Orthorhombic HfZrNb2Si8 from first principles

This crystal was modelled from HfTiNb2Si8 (Imm2; itself made from TiSi2 by substitution) by replacing Ti by Zr.

The geometry is from PBEsol (GPAW, 550 eV cutoff) under symmetry constraints. Values from the machine-learned potential MACE-MPA-0 follow a separate relaxation.

Computing times, on virtual CPUs of a shared server
Method | k-points | One run
PBEsol (GPAW) | 8×8×8 | 4.6 min on 8 CPUs
r2SCAN (VASP) | 8×8×8 | not given
MACE-MPA-0 | n/a | under 1 s on 1 CPU
One run is the wall time to compute the 12-atom cell from scratch, at fixed geometry with those k-points, plus any analysis of its bands, orbitals and charges, which differs between methods.

The density of states is a broadened average over interpolated bands, and can be 20% or more from the value at the Fermi level itself.

Property | Method and value
Formation energy (eV/atom) | PBEsol gives −0.590, MACE-MPA-0 gives −0.510
Volume per atom (Å³) | PBEsol gives 15.41, MACE-MPA-0 gives 15.73
Bulk modulus (GPa) | MACE-MPA-0 gives 158
Density of states within 0.4 eV of E_F (states/eV per atom) | PBEsol gives 0.41

It has no band gap in PBEsol, and the states at the Fermi level are mainly Nb d and Si p.

At 0 K, MACE-MPA-0 finds no imaginary vibration in a supercell of 24 atoms.

The crystal is orthorhombic (Imm2). Its primitive cell in extended XYZ format, in Å:
12
Lattice="-3.6033 0 0 0 7.2389 0 1.8017 -3.6194 -7.09" pbc="T T T"
Si 0 3.619 -6.24
Si -1.802 5.425 -0.747
Si -1.802 0 -3.596
Si 0 1.812 -3.589
Si 0 0 -6.241
Si -1.802 1.813 -0.747
Si -1.802 3.619 -3.587
Si 0 -1.812 -3.589
Zr 0 0 -1.502
Nb -1.802 -1.81 -5.597
Nb -1.802 1.81 -5.597
Hf 0 3.619 -1.504